Trigonal Sc2NAs from first principles

Sc2NAs was modelled from Sc2PAs (R-3m) by replacing P by N.

We optimised the atoms and lattice with plane-wave r2SCAN in VASP, keeping the symmetry. We then ran the hybrid HSE06 (VASP) and RPA@r2SCAN (VASP) on the result. For comparison we relaxed it with PBEsol (VASP).

Computing times, on virtual CPUs of a shared Intel Xeon server
Method | k-points | One run
r2SCAN (VASP) | 12×12×12 | 2.9 min on 2 CPUs
PBEsol (VASP) | 12×12×12 | 82 s on 1 CPU
OFR2 (VASP) | 12×12×12 | 2.2 min on 1 CPU
HSE06 (VASP) | 10×10×10 | 25 min on 16 CPUs
RPA@r2SCAN (VASP) | n/a | 54 min on 16 CPUs
One run is the wall time to compute the 4-atom cell from scratch, at fixed geometry with those k-points, plus any analysis of its bands, orbitals and charges, which differs between methods. HSE06 (VASP) takes its exact exchange from every second k-point along each axis. The RPA's time for a cell covers about twenty starts of its program, on the primitive cell and several k-meshes, which count as one run.

The RPA's numerical error is about 5 meV per atom in a crystal with a clear gap and 15 in one without, or at times three times that, so it doesn't resolve smaller differences. HSE06 tends to make a metal's bands too wide and its moments too large, so a GGA is often nearer to measurement. The density of states is a broadened average over interpolated bands, and can be 20% or more from the value at the Fermi level itself.

The crystal is trigonal (R-3m). Its primitive cell in JSON:
{"lattice_angstrom": [[-3.4476, 0.0, 0.0], [1.7238, -2.9857, 0.0], [1.7238, 0.9952, 6.0177]], "species": ["N", "Sc", "Sc", "As"], "fractional": [[0.0, 0.5, 0.5], [0.4695, 0.2348, 0.7043], [0.5305, 0.7652, 0.2957], [0.0, 0.0, 0.0]]}

Property | r2SCAN | HSE06 | PBEsol | RPA@r2SCAN
Formation energy (eV/atom) | −1.658 | n/a | −1.543 | −1.520
Volume per atom (Å³) | 15.49 | n/a | 14.95 | n/a
Bulk modulus (GPa) | 135 | n/a | 138 | n/a
Density of states at E_F (states/eV per atom) | 0.22 | 0.16 | 0.41 | n/a
Shear modulus (GPa) | 69 | n/a | 53 | n/a
Debye temperature from elasticity (K) | 505 | n/a | 441 | n/a

It has no band gap in r2SCAN, and the states at the Fermi level are mainly Sc d and As p. It has none in HSE06 either.

At 0 K, PBEsol finds no imaginary vibration at the zone centre.